Relaxed structures: Ag8P

One point defect at a time was put into Ag8P: Ag vacancy (next to 11 Ag and 1 P); P interstitial; H interstitial. The perfect cell has 27 atoms. Its lattice was held, and the atoms relaxed.

Ag8P (I4/mmm), relaxed in PBEsol:
{"group": "I4/mmm", "cell": {"a": 8.554, "c": 4.049}, "sites": [["Ag", "8h", 0.1651, 0.1651, 0.5], ["Ag", "8i", 0, 0.3317, 0], ["P", "2a", 0, 0, 0]]}

A neutral Ag vacancy (next to 11 Ag and 1 P) in Ag8P (I4/mmm), 27-atom cell, relaxed in r2SCAN:
{"group": "Imm2", "cell": {"a": 8.646, "b": 12.354, "c": 8.646}, "sites": [["Ag", "2a", 0, 0, 0.6845], ["Ag", "4c", 0.1652, 0.5, 0.834], ["Ag", "4c", 0.1681, 0.5, 0.1648], ["Ag", "4c", 0.1682, 0.5, 0.4933], ["Ag", "4d", 0, 0.3306, 0.3246], ["Ag", "4d", 0, 0.3344, 0.6598], ["Ag", "8e", 0.1624, 0.158, 0.169], ["Ag", "8e", 0.1643, 0.1634, 0.5018], ["Ag", "8e", 0.167, 0.1727, 0.8348], ["P", "2a", 0, 0, 0.0272], ["P", "4d", 0, 0.3357, 0.9906]]}

A neutral Ag vacancy (next to 11 Ag and 1 P) in Ag8P (I4/mmm), 27-atom cell, relaxed in PBEsol:
{"group": "Imm2", "cell": {"a": 8.554, "b": 12.146, "c": 8.554}, "sites": [["Ag", "2a", 0, 0, 0.3179], ["Ag", "4c", 0.1653, 0.5, 0.1649], ["Ag", "4c", 0.1668, 0.5, 0.8354], ["Ag", "4c", 0.1681, 0.5, 0.5057], ["Ag", "4d", 0, 0.3304, 0.6746], ["Ag", "4d", 0, 0.3343, 0.338], ["Ag", "8e", 0.1624, 0.1583, 0.8323], ["Ag", "8e", 0.1649, 0.1635, 0.4989], ["Ag", "8e", 0.1664, 0.1721, 0.165], ["P", "2a", 0, 0, 0.9835], ["P", "4d", 0, 0.3341, 0.0042]]}

A neutral P interstitial in Ag8P (I4/mmm), 27-atom cell, relaxed in r2SCAN:
{"group": "Fmmm", "cell": {"a": 12.228, "b": 12.228, "c": 12.354}, "sites": [["Ag", "8g", 0.1622, 0, 0.5], ["Ag", "8h", 0, 0.164, 0.5], ["Ag", "16m", 0, 0.167, 0.1662], ["Ag", "16n", 0.1671, 0, 0.1779], ["Ag", "16o", 0.17, 0.1764, 0], ["Ag", "32p", 0.1647, 0.1661, 0.3336], ["P", "8g", 0.0854, 0, 0], ["P", "8i", 0, 0, 0.3274]]}

A neutral P interstitial in Ag8P (I4/mmm), 27-atom cell, relaxed in PBEsol:
{"group": "Fmmm", "cell": {"a": 12.098, "b": 12.098, "c": 12.146}, "sites": [["Ag", "8g", 0.164, 0, 0], ["Ag", "8h", 0, 0.1623, 0], ["Ag", "16m", 0, 0.166, 0.3347], ["Ag", "16n", 0.1669, 0, 0.3224], ["Ag", "16o", 0.1697, 0.176, 0.5], ["Ag", "32p", 0.1642, 0.1661, 0.1667], ["P", "8g", 0.0859, 0, 0.5], ["P", "8i", 0, 0, 0.1706]]}

A neutral H interstitial in Ag8P (I4/mmm), 27-atom cell, relaxed in r2SCAN:
{"group": "Imm2", "cell": {"a": 8.646, "b": 12.354, "c": 8.646}, "sites": [["Ag", "2a", 0, 0, 0.3328], ["Ag", "2a", 0, 0, 0.667], ["Ag", "4c", 0.165, 0.5, 0.1653], ["Ag", "4c", 0.1685, 0.5, 0.8375], ["Ag", "4c", 0.1708, 0.5, 0.4957], ["Ag", "4d", 0, 0.3301, 0.6679], ["Ag", "4d", 0, 0.3329, 0.3303], ["Ag", "8e", 0.1648, 0.1663, 0.1648], ["Ag", "8e", 0.1657, 0.1669, 0.8337], ["Ag", "8e", 0.1685, 0.1668, 0.4991], ["H", "2b", 0, 0.5, 0.6735], ["P", "2a", 0, 0, 0], ["P", "4d", 0, 0.3297, 0.0044]]}

A neutral H interstitial in Ag8P (I4/mmm), 27-atom cell, relaxed in PBEsol:
{"group": "Imm2", "cell": {"a": 8.554, "b": 12.146, "c": 8.554}, "sites": [["Ag", "2b", 0, 0.5, 0.3323], ["Ag", "2b", 0, 0.5, 0.6673], ["Ag", "4c", 0.1648, 0, 0.8351], ["Ag", "4c", 0.1675, 0, 0.1623], ["Ag", "4c", 0.1712, 0, 0.5036], ["Ag", "4d", 0, 0.1671, 0.6697], ["Ag", "4d", 0, 0.1694, 0.3317], ["Ag", "8e", 0.1645, 0.3337, 0.8354], ["Ag", "8e", 0.1653, 0.3331, 0.1659], ["Ag", "8e", 0.1687, 0.3332, 0.5006], ["H", "2a", 0, 0, 0.3315], ["P", "2b", 0, 0.5, 0.0001], ["P", "4d", 0, 0.17, 0.9954]]}
